Relaxed structures: U3Si

The crystal structure of U3Si was changed from Pm-3m to C2/m or I4/mcm. The composition was held, and the atoms and the lattice relaxed within each structure's symmetry.

U3Si (Pm-3m), unstable to distortion according to a learned potential, relaxed in r2SCAN (our DFT code):
{"group": "Pm-3m", "cell": {"a": 4.241}, "sites": [["Si", "1a", 0, 0, 0], ["U", "3c", 0, 0.5, 0.5]]}

U3Si (Pm-3m), unstable to distortion according to a learned potential, relaxed in PBEsol+SOC (our DFT code):
{"group": "Pm-3m", "cell": {"a": 4.209}, "sites": [["Si", "1a", 0, 0, 0], ["U", "3c", 0, 0.5, 0.5]]}

U3Si (Pm-3m), unstable to distortion according to a learned potential, relaxed in r2SCAN-L (VASP):
{"group": "Pm-3m", "cell": {"a": 4.277}, "sites": [["Si", "1a", 0, 0, 0], ["U", "3c", 0, 0.5, 0.5]]}

U3Si (Pm-3m), unstable to distortion according to a learned potential, relaxed in r2SCAN+SOC (our DFT code):
{"group": "Pm-3m", "cell": {"a": 4.255}, "sites": [["Si", "1a", 0, 0, 0], ["U", "3c", 0, 0.5, 0.5]]}

U3Si (Pm-3m), unstable to distortion according to a learned potential, relaxed in HSE06 (our DFT code):
{"group": "Pm-3m", "cell": {"a": 4.221}, "sites": [["Si", "1a", 0, 0, 0], ["U", "3c", 0, 0.5, 0.5]]}

U3Si (I4/mmm), relaxed in r2SCAN (our DFT code):
{"group": "I4/mmm", "cell": {"a": 5.97, "c": 8.497}, "sites": [["Si", "4d", 0, 0.5, 0.25], ["U", "4e", 0, 0, 0.2858], ["U", "8h", 0.2329, 0.2329, 0]]}

U3Si (I4/mmm), relaxed in PBEsol+SOC (our DFT code):
{"group": "I4/mmm", "cell": {"a": 5.942, "c": 8.396}, "sites": [["Si", "4d", 0, 0.5, 0.25], ["U", "4e", 0, 0, 0.2871], ["U", "8h", 0.2325, 0.2325, 0]]}

U3Si (I4/mmm), relaxed in r2SCAN-L (VASP):
{"group": "I4/mmm", "cell": {"a": 6.028, "c": 8.561}, "sites": [["Si", "4d", 0, 0.5, 0.25], ["U", "4e", 0, 0, 0.2832], ["U", "8h", 0.2341, 0.2341, 0]]}

U3Si (I4/mmm), relaxed in r2SCAN+SOC (our DFT code):
{"group": "I4/mmm", "cell": {"a": 5.986, "c": 8.516}, "sites": [["Si", "4d", 0, 0.5, 0.25], ["U", "4e", 0, 0, 0.2849], ["U", "8h", 0.2326, 0.2326, 0]]}

U3Si (I4/mmm), relaxed in HSE06 (our DFT code):
{"group": "I4/mmm", "cell": {"a": 5.912, "c": 8.5}, "sites": [["Si", "4d", 0, 0.5, 0.25], ["U", "4e", 0, 0, 0.2866], ["U", "8h", 0.2311, 0.2311, 0]]}

U3Si (I4/mcm), relaxed in PBEsol+SOC (our DFT code):
{"group": "I4/mcm", "cell": {"a": 5.896, "c": 8.524}, "sites": [["Si", "4a", 0, 0, 0.25], ["U", "4b", 0, 0.5, 0.25], ["U", "8h", 0.2176, 0.2824, 0.5]]}

U3Si (I4/mcm), relaxed in r2SCAN-L (VASP):
{"group": "I4/mcm", "cell": {"a": 6.007, "c": 8.619}, "sites": [["Si", "4a", 0, 0, 0.25], ["U", "4b", 0, 0.5, 0.25], ["U", "8h", 0.2213, 0.2787, 0.5]]}

U3Si (I4/mcm), relaxed in r2SCAN+SOC (our DFT code):
{"group": "I4/mcm", "cell": {"a": 5.957, "c": 8.598}, "sites": [["Si", "4a", 0, 0, 0.25], ["U", "4b", 0, 0.5, 0.25], ["U", "8h", 0.2193, 0.2807, 0.5]]}
